Crystal record: LuAuAg (I4mm)

LuAuAg was built from ScAuAg (I4mm) by replacing Sc by Lu.

Method
The geometry is from r2SCAN (our DFT code, 500 eV cutoff) under symmetry constraints. Values from the hybrid HSE06 (our DFT code), PBEsol (our DFT code) and the machine-learned potential MACE-MPA-0 follow a separate relaxation.

Computing times, on virtual CPUs of a shared AMD EPYC server
Method | k-points | One run
r2SCAN (our DFT code) | 12×12×12 | 58 s on 1 CPU
PBEsol (our DFT code) | 12×12×12 | 40 s on 1 CPU
r2SCAN (our DFT code, second run) | 12×12×12 | 92 s on 1 CPU
TM (VASP) | 12×12×12 | not given
HSE06 (our DFT code) | 11×11×11 | 42 s on 8 CPUs
MACE-MPA-0 | n/a | under 1 s on 1 CPU
One run is the wall time to compute the 3-atom cell from scratch, at fixed geometry with those k-points, plus any analysis of its bands, orbitals and charges, which differs between methods.

The Fermi velocity is from interpolated bands, which at times puts it 10 to 20% too low. HSE06 tends to make a metal's bands too wide and its moments too large, so a GGA is often nearer to measurement. The density of states is a broadened average over interpolated bands, and can be 20% or more from the value at the Fermi level itself.

Structure
data_LuAuAg
_symmetry_space_group_name_H-M 'I4mm'
_symmetry_Int_Tables_number 107
_cell_length_a 3.645
_cell_length_b 3.645
_cell_length_c 8.977
_cell_angle_alpha 90
_cell_angle_beta 90
_cell_angle_gamma 90
loop_
_atom_site_label
_atom_site_fract_x
_atom_site_fract_y
_atom_site_fract_z
Lu1 0 0 0.0003
Ag1 0 0 0.6728
Au1 0 0 0.3406

Stability
At 0 K, PBEsol finds no imaginary vibration at the zone centre.

Properties
Property | r2SCAN | HSE06 | PBEsol | MACE-MPA-0
Formation energy (eV/atom) | −0.656 | −0.636 | −0.633 | −0.651
Volume per atom (Å³) | 19.88 | 20.27 | 19.34 | 20.22
Bulk modulus (GPa) | 106 | 96 | 112 | 98
Density of states at E_F (states/eV per atom) | 0.31 | 0.28 | 0.33 | n/a
Shear modulus (GPa) | 44 | 43 | 45 | 43
Debye temperature from elasticity (K) | 222 | 221 | 226 | 222
Highest phonon at Γ (cm⁻¹) | n/a | 145 | 150 | 137
Mean Fermi velocity (10⁵ m/s) | 7.1 | 8.0 | 6.8 | n/a

It has no band gap in r2SCAN. It has none in HSE06 either.